Crystal record: Sr2Zr2Sb3Cl3 (Amm2)

This crystal was derived from Sr2Zr2As3Cl3 (Amm2; itself made from BaZrSe3 by substitution) by replacing As by Sb.

How was it computed?
We optimised the atoms and lattice with plane-wave PBE in VASP, keeping the symmetry. For comparison we relaxed it with the machine-learned potential PET-OMAD-S.

Computing times, on virtual CPUs of a shared server
Method | k-points | One run
PBE (VASP) | 5×6×6 | 4 min on 2 CPUs
PET-OMAD-S | n/a | under 1 s on 1 CPU
One run is the wall time to compute the 10-atom cell from scratch, at fixed geometry with those k-points, plus any analysis of its bands, orbitals and charges, which differs between methods.

A machine-learned potential finds that this structure, once disturbed, distorts and gains at least 71 meV per atom. The density of states is a broadened average over interpolated bands, and can be 20% or more from the value at the Fermi level itself.

Where are the atoms?
The crystal is orthorhombic (Amm2). Its primitive cell in fractional coordinates:
a, b, c = 6.469, 7.746, 7.746 Å; α, β, γ = 54.37°, 90°, 90°
Cl 0.5 0.1561 0.6863
Cl 0.5 0.6863 0.1561
Cl 0 0.8601 0.8601
Sb 0.5 0.1906 0.1906
Sb 0 0.7956 0.3898
Sb 0 0.3898 0.7956
Sr 0 0.2874 0.2874
Sr 0.5 0.5968 0.5968
Zr 0.7475 0.0187 0.0187
Zr 0.2525 0.0187 0.0187

What does the calculation predict?
Property | PBE | PET-OMAD-S
Formation energy (eV/atom) | −1.151 | −1.198
Volume per atom (Å³) | 31.55 | 29.44
Density of states at E_F (states/eV per atom) | 0.23 | n/a

It has no band gap in PBE, and the states at the Fermi level are mainly Zr d and Sb p.

What is known of its stability?
At 0 K, PET-OMAD-S finds it unstable, with imaginary vibration at the zone centre (down to 58i cm⁻¹).